Relaxed structures: AlBN2

In AlBN2, one Al atom in 8 was replaced by Si, In or Pb. All runs used one cell of 32 atoms, in which the atoms and the lattice relaxed.

Si substituting for Al in AlBN2 (P-4m2), 1 in 8, relaxed in r2SCAN (VASP):
{"group": "I-42m", "cell": {"a": 7.94, "c": 8.142}, "sites": [["Al", "2b", 0, 0, 0.5], ["Al", "4c", 0, 0.5, 0], ["Al", "8i", 0.249, 0.249, 0.5022], ["B", "16j", 0.0061, 0.2529, 0.2504], ["N", "8i", 0.1204, 0.1204, 0.8649], ["N", "8i", 0.1259, 0.1259, 0.3544], ["N", "16j", 0.1223, 0.372, 0.6461], ["Si", "2a", 0, 0, 0]]}

Si substituting for Al in AlBN2 (P-4m2), 1 in 8, relaxed in PBEsol (VASP):
{"group": "I-42m", "cell": {"a": 7.923, "c": 8.169}, "sites": [["Al", "2b", 0, 0, 0.5], ["Al", "4c", 0, 0.5, 0], ["Al", "8i", 0.2488, 0.2488, 0.5021], ["B", "16j", 0.0056, 0.2525, 0.2501], ["N", "8i", 0.1205, 0.1205, 0.8635], ["N", "8i", 0.1258, 0.1258, 0.3531], ["N", "16j", 0.1224, 0.372, 0.6472], ["Si", "2a", 0, 0, 0]]}

In substituting for Al in AlBN2 (P-4m2), 1 in 8, relaxed in r2SCAN (VASP):
{"group": "I-42m", "cell": {"a": 7.985, "c": 8.344}, "sites": [["Al", "2b", 0, 0, 0.5], ["Al", "4c", 0, 0.5, 0], ["Al", "8i", 0.2485, 0.2485, 0.4988], ["B", "16j", 0.0047, 0.2522, 0.7466], ["In", "2a", 0, 0, 0], ["N", "8i", 0.1237, 0.1237, 0.3573], ["N", "8i", 0.1362, 0.1362, 0.8408], ["N", "16j", 0.1208, 0.3725, 0.142]]}

In substituting for Al in AlBN2 (P-4m2), 1 in 8, relaxed in PBEsol (VASP):
{"group": "I-42m", "cell": {"a": 7.963, "c": 8.369}, "sites": [["Al", "2b", 0, 0, 0.5], ["Al", "4c", 0, 0.5, 0], ["Al", "8i", 0.2488, 0.2488, 0.499], ["B", "16j", 0.004, 0.2521, 0.7466], ["In", "2a", 0, 0, 0], ["N", "8i", 0.1239, 0.1239, 0.3561], ["N", "8i", 0.1358, 0.1358, 0.84], ["N", "16j", 0.1208, 0.3725, 0.1434]]}

Pb substituting for Al in AlBN2 (P-4m2), 1 in 8, spin-polarized, relaxed in r2SCAN (VASP):
{"group": "I-42m", "cell": {"a": 8.021, "c": 8.419}, "sites": [["Al", "2b", 0, 0, 0.5], ["Al", "4c", 0, 0.5, 0], ["Al", "8i", 0.2488, 0.2488, 0.4987], ["B", "16j", 0.0068, 0.2539, 0.7441], ["N", "8i", 0.1236, 0.1236, 0.3589], ["N", "8i", 0.1423, 0.1423, 0.8315], ["N", "16j", 0.1183, 0.3716, 0.141], ["Pb", "2a", 0, 0, 0]]}

Pb substituting for Al in AlBN2 (P-4m2), 1 in 8, spin-polarized, relaxed in PBEsol (VASP):
{"group": "I-42m", "cell": {"a": 7.996, "c": 8.441}, "sites": [["Al", "2b", 0, 0, 0.5], ["Al", "4c", 0, 0.5, 0], ["Al", "8i", 0.2492, 0.2492, 0.499], ["B", "16j", 0.0057, 0.2539, 0.7441], ["N", "8i", 0.1238, 0.1238, 0.3575], ["N", "8i", 0.1416, 0.1416, 0.8309], ["N", "16j", 0.1183, 0.3716, 0.1425], ["Pb", "2a", 0, 0, 0]]}
